Relaxed structures: EuAl3B4O12

In EuAl3B4O12, one O atom in 24 (site 2 of 3) was replaced by N, F or S. All runs used one cell of 40 atoms, in which the atoms and the lattice relaxed.

EuAl3B4O12 (R32), spin-polarized, relaxed in PBEsol:
{"group": "R32", "cell": {"a": 9.326, "c": 7.274}, "sites": [["Al", "9d", 0, 0.4438, 0], ["B", "3b", 0, 0, 0.5], ["B", "9e", 0, 0.558, 0.5], ["Eu", "3a", 0, 0, 0], ["O", "9e", 0, 0.1488, 0.5], ["O", "9e", 0, 0.4092, 0.5], ["O", "18f", 0.034, 0.8147, 0.1908]]}

EuAl3B4O12 (R32), spin-polarized, relaxed in r2SCAN:
{"group": "R32", "cell": {"a": 9.312, "c": 7.291}, "sites": [["Al", "9d", 0, 0.4434, 0], ["B", "3b", 0, 0, 0.5], ["B", "9e", 0, 0.5583, 0.5], ["Eu", "3a", 0, 0, 0], ["O", "9e", 0, 0.1487, 0.5], ["O", "9e", 0, 0.4097, 0.5], ["O", "18f", 0.0341, 0.8142, 0.1915]]}

N substituting for O (site 2 of 3) in EuAl3B4O12 (R32), 1 in 24, spin-polarized, relaxed in PBEsol:
40
Lattice="0 -5.3211 -4.8326 4.7063 -2.7016 4.8777 -4.7063 -2.7016 4.8777" pbc="T T T"
O -0.705 -6.544 -1.18
B -0.01 -5.342 -1.186
O 1.37 -5.342 -1.186
O -0.705 -4.139 -1.191
Al 2.603 -4.497 0.061
O -1.95 -5.063 1.043
O 0.713 -7.084 1.068
O 1.186 -3.882 1.09
O -1.908 -7.403 1.237
B -2.646 -6.227 1.219
O -0.846 -2.681 1.231
B 0.546 -2.681 1.231
B 2.06 -7.157 1.287
O 2.799 -5.982 1.27
O -3.993 -6.301 1.439
O 1.186 -1.48 1.371
O 2.757 -8.322 1.464
Al -2.104 -8.887 2.446
Al 4.198 -5.359 2.471
Eu -0.092 -5.35 2.454
Al -2.088 -1.826 2.456
O -3.969 -4.441 3.503
O 2.778 -2.381 3.462
O 1.232 -9.259 3.593
O -1.863 -3.353 3.623
N -0.832 -8.043 3.692
B 0.6 -8.043 3.692
O 2.843 -4.711 3.716
B -2.619 -4.515 3.679
B 2.087 -3.549 3.66
O 1.232 -6.827 3.791
O 0.737 -3.623 3.836
O -1.928 -5.683 3.877
Al 2.618 -6.237 4.883
Al -0.508 -2.704 4.869
Eu 4.615 -2.714 4.885
B 0.008 -5.383 6.108
O 1.401 -5.383 6.108
O -0.696 -4.189 6.065
O -0.696 -6.576 6.152

N substituting for O (site 2 of 3) in EuAl3B4O12 (R32), 1 in 24, spin-polarized, relaxed in r2SCAN:
40
Lattice="0 -5.2971 -4.8292 4.7028 -2.7046 4.891 -4.7028 -2.7046 4.891" pbc="T T T"
O -0.706 -6.525 -1.166
B -0.01 -5.325 -1.176
O 1.367 -5.325 -1.176
O -0.706 -4.125 -1.187
Al 2.601 -4.493 0.08
O -1.961 -5.05 1.043
O 0.712 -7.063 1.09
O 1.188 -3.872 1.1
O -1.907 -7.382 1.249
B -2.65 -6.214 1.224
O -0.84 -2.677 1.238
B 0.547 -2.677 1.238
B 2.053 -7.141 1.315
O 2.796 -5.973 1.289
O -3.99 -6.292 1.449
O 1.188 -1.481 1.376
O 2.741 -8.305 1.496
Al -2.102 -8.862 2.459
Al 4.2 -5.354 2.485
Eu -0.106 -5.316 2.464
Al -2.091 -1.829 2.47
O -3.954 -4.45 3.521
O 2.781 -2.369 3.468
O 1.224 -9.246 3.626
O -1.85 -3.369 3.625
N -0.834 -8.03 3.715
B 0.599 -8.03 3.715
O 2.853 -4.689 3.743
B -2.61 -4.524 3.697
B 2.093 -3.534 3.671
O 1.224 -6.813 3.803
O 0.749 -3.608 3.847
O -1.922 -5.689 3.899
Al 2.612 -6.229 4.898
Al -0.503 -2.704 4.883
Eu 4.597 -2.741 4.903
B 0.009 -5.381 6.129
O 1.4 -5.381 6.129
O -0.692 -4.19 6.074
O -0.692 -6.572 6.185

F substituting for O (site 2 of 3) in EuAl3B4O12 (R32), 1 in 24, spin-polarized, relaxed in PBEsol:
40
Lattice="0 -5.3728 -4.8702 4.7161 -2.6875 4.8713 -4.7161 -2.6875 4.8713" pbc="T T T"
O -0.667 -6.574 -1.22
B 0.037 -5.373 -1.217
O 1.45 -5.373 -1.217
O -0.667 -4.172 -1.214
Al -0.496 -8.052 0.013
Al -2.08 -3.559 0
Al 2.521 -4.431 0.111
O -1.946 -5.108 0.999
O 0.719 -7.116 1.06
O 1.134 -3.875 1.075
B 2.073 -7.174 1.22
B -2.643 -6.26 1.218
O 2.813 -5.983 1.166
O -0.891 -2.687 1.218
B 0.491 -2.687 1.218
O -1.903 -7.451 1.271
O 2.77 -8.326 1.438
O -3.998 -6.318 1.377
O 1.134 -1.499 1.361
Al -2.195 -9.003 2.327
Al 4.22 -5.382 2.425
Al -2.08 -1.815 2.436
Eu -0.085 -5.337 2.454
O -3.974 -4.454 3.434
O 2.772 -2.381 3.42
O 1.219 -9.273 3.476
B 2.084 -3.55 3.647
O -1.892 -3.326 3.649
F -0.754 -8.061 3.654
B 0.732 -8.061 3.654
O 2.824 -4.736 3.658
B -2.633 -4.511 3.661
O 1.219 -6.849 3.833
O -1.944 -5.681 3.887
O 0.742 -3.608 3.873
Eu 4.631 -2.725 4.854
O -0.708 -6.577 6.071
B 0.002 -5.374 6.089
O 1.389 -5.374 6.089
O -0.708 -4.172 6.108

F substituting for O (site 2 of 3) in EuAl3B4O12 (R32), 1 in 24, spin-polarized, relaxed in r2SCAN:
40
Lattice="0 -5.3636 -4.883 4.7122 -2.6829 4.8841 -4.7122 -2.6829 4.8841" pbc="T T T"
O -0.665 -6.563 -1.222
B 0.037 -5.364 -1.22
O 1.448 -5.364 -1.22
O -0.665 -4.165 -1.218
Al -0.496 -8.038 0.013
Al -2.076 -3.549 0
Al 2.517 -4.426 0.114
O -1.952 -5.097 0.994
O 0.72 -7.113 1.058
O 1.138 -3.864 1.075
B 2.069 -7.166 1.224
B -2.643 -6.245 1.22
O 2.808 -5.978 1.168
O -0.885 -2.682 1.221
B 0.494 -2.682 1.221
O -1.905 -7.433 1.276
O 2.76 -8.315 1.45
O -3.992 -6.298 1.386
O 1.138 -1.501 1.367
Al -2.195 -8.985 2.33
Al 4.216 -5.373 2.431
Al -2.076 -1.815 2.443
Eu -0.089 -5.331 2.462
O -3.968 -4.454 3.439
O 2.76 -2.373 3.421
O 1.227 -9.252 3.482
F -0.743 -8.047 3.664
B 0.742 -8.047 3.664
O 2.82 -4.722 3.669
B -2.633 -4.508 3.673
B 2.079 -3.54 3.654
O -1.893 -3.326 3.658
O 1.227 -6.842 3.846
O -1.952 -5.675 3.906
O 0.744 -3.594 3.888
Eu 4.623 -2.717 4.864
O -0.707 -6.565 6.088
B 0.002 -5.365 6.105
O 1.386 -5.365 6.105
O -0.707 -4.165 6.123

S substituting for O (site 2 of 3) in EuAl3B4O12 (R32), 1 in 24, spin-polarized, relaxed in PBEsol:
40
Lattice="0 -5.39 -4.9396 4.8056 -2.6554 4.8955 -4.8056 -2.6554 4.8955" pbc="T T T"
O -0.651 -6.585 -1.304
B 0.035 -5.37 -1.257
O 1.417 -5.37 -1.257
O -0.651 -4.155 -1.21
Eu 4.649 -7.972 -0.136
Al -2.065 -3.538 0.011
Al 2.519 -4.397 0.176
O 0.725 -7.104 1.012
O -1.982 -5.1 1.038
O -2.014 -7.458 1.093
O 1.1 -3.882 1.14
B 2.085 -7.14 1.224
B -2.721 -6.256 1.158
O -0.91 -2.675 1.213
B 0.47 -2.675 1.213
O 2.824 -8.295 1.344
O 2.791 -5.938 1.288
O 1.1 -1.468 1.285
O -4.081 -6.292 1.37
Al -2.286 -8.999 2.206
Al -2.065 -1.812 2.414
Eu -0.157 -5.423 2.518
Al 4.31 -5.337 2.457
O -4.059 -4.326 3.448
O 2.72 -2.394 3.37
O 1.48 -9.257 3.53
S -0.817 -8.026 3.639
B 0.97 -8.026 3.639
O -1.868 -3.328 3.579
O 1.48 -6.794 3.747
O 2.938 -4.677 3.743
B -2.711 -4.429 3.665
B 2.094 -3.577 3.656
O 0.746 -3.68 3.873
O -2.086 -5.612 3.951
Al -0.496 -2.669 4.865
B 0.016 -5.331 6.108
O 1.413 -5.331 6.108
O -0.727 -4.15 6.053
O -0.727 -6.511 6.164

S substituting for O (site 2 of 3) in EuAl3B4O12 (R32), 1 in 24, spin-polarized, relaxed in r2SCAN:
40
Lattice="0 -5.4077 -4.9633 4.793 -2.6444 4.8975 -4.793 -2.6444 4.8975" pbc="T T T"
O -0.652 -6.592 -1.327
B 0.032 -5.378 -1.274
O 1.408 -5.378 -1.274
O -0.652 -4.164 -1.221
Eu 4.667 -7.97 -0.156
Al -2.055 -3.543 0.008
Al 2.516 -4.395 0.155
O 0.725 -7.127 0.982
O -1.967 -5.105 1.037
O -2.027 -7.462 1.073
O 1.103 -3.874 1.121
B 2.081 -7.146 1.191
B -2.712 -6.254 1.159
O -0.904 -2.674 1.208
B 0.471 -2.674 1.208
O 2.826 -8.295 1.313
O 2.766 -5.938 1.277
O 1.103 -1.474 1.295
O -4.068 -6.274 1.368
Al -2.277 -9.005 2.195
Al -2.055 -1.805 2.408
Eu -0.126 -5.431 2.506
Al 4.29 -5.332 2.453
O -4.056 -4.325 3.448
O 2.713 -2.398 3.375
O 1.482 -9.244 3.493
S -0.812 -8.022 3.624
B 0.973 -8.022 3.624
O -1.881 -3.311 3.582
O 2.912 -4.682 3.732
B -2.708 -4.419 3.659
B 2.085 -3.573 3.655
O 1.482 -6.801 3.755
O -2.08 -5.595 3.939
O 0.737 -3.667 3.865
Al -0.503 -2.66 4.86
B 0.011 -5.319 6.105
O 1.405 -5.319 6.105
O -0.73 -4.139 6.052
O -0.73 -6.498 6.159
